Relaxed structures: NbW2MoS8

Biaxial strain was applied to NbW2MoS8 in the (0001) plane. Positive strain is tensile. The atoms and the rest of the lattice relaxed, so that the only stress is the imposed one.

NbW2MoS8 (P3m1), -0.8% biaxial strain in the (0001) plane, relaxed in PBE+D3(BJ) (GPAW):
{"group": "P3m1", "cell": {"a": 3.162, "c": 24.089}, "sites": [["Mo", "1c", "2/3", "1/3", 0.6247], ["Nb", "1a", 0, 0, 0.3755], ["S", "1a", 0, 0, 0.06], ["S", "1a", 0, 0, 0.1904], ["S", "1a", 0, 0, 0.5599], ["S", "1a", 0, 0, 0.6894], ["S", "1c", "2/3", "1/3", 0.3085], ["S", "1c", "2/3", "1/3", 0.4424], ["S", "1c", "2/3", "1/3", 0.8094], ["S", "1c", "2/3", "1/3", 0.9399], ["W", "1a", 0, 0, 0.8747], ["W", "1c", "2/3", "1/3", 0.1252]]}

NbW2MoS8 (P3m1), +0.8% biaxial strain in the (0001) plane, relaxed in PBE+D3(BJ) (GPAW):
{"group": "P3m1", "cell": {"a": 3.213, "c": 23.981}, "sites": [["Mo", "1c", "2/3", "1/3", 0.6248], ["Nb", "1a", 0, 0, 0.3754], ["S", "1a", 0, 0, 0.0605], ["S", "1a", 0, 0, 0.19], ["S", "1a", 0, 0, 0.5604], ["S", "1a", 0, 0, 0.6891], ["S", "1c", "2/3", "1/3", 0.3089], ["S", "1c", "2/3", "1/3", 0.4419], ["S", "1c", "2/3", "1/3", 0.8098], ["S", "1c", "2/3", "1/3", 0.9394], ["W", "1a", 0, 0, 0.8746], ["W", "1c", "2/3", "1/3", 0.1252]]}

NbW2MoS8 (P3m1), +1.6% biaxial strain in the (0001) plane, relaxed in PBE+D3(BJ) (GPAW):
{"group": "P3m1", "cell": {"a": 3.238, "c": 23.926}, "sites": [["Mo", "1c", "2/3", "1/3", 0.6248], ["Nb", "1a", 0, 0, 0.3753], ["S", "1a", 0, 0, 0.0607], ["S", "1a", 0, 0, 0.1898], ["S", "1a", 0, 0, 0.5606], ["S", "1a", 0, 0, 0.689], ["S", "1c", "2/3", "1/3", 0.3091], ["S", "1c", "2/3", "1/3", 0.4416], ["S", "1c", "2/3", "1/3", 0.81], ["S", "1c", "2/3", "1/3", 0.9392], ["W", "1a", 0, 0, 0.8746], ["W", "1c", "2/3", "1/3", 0.1252]]}

NbW2MoS8 (P3m1), +1.6% biaxial strain in the (0001) plane, other dimensions held, relaxed in PBE+D3(BJ) (GPAW):
{"group": "P3m1", "cell": {"a": 3.238, "c": 24.034}, "sites": [["Mo", "1c", "2/3", "1/3", 0.6248], ["Nb", "1a", 0, 0, 0.3754], ["S", "1a", 0, 0, 0.061], ["S", "1a", 0, 0, 0.1895], ["S", "1a", 0, 0, 0.5608], ["S", "1a", 0, 0, 0.6886], ["S", "1c", "2/3", "1/3", 0.3094], ["S", "1c", "2/3", "1/3", 0.4414], ["S", "1c", "2/3", "1/3", 0.8103], ["S", "1c", "2/3", "1/3", 0.939], ["W", "1a", 0, 0, 0.8747], ["W", "1c", "2/3", "1/3", 0.1252]]}
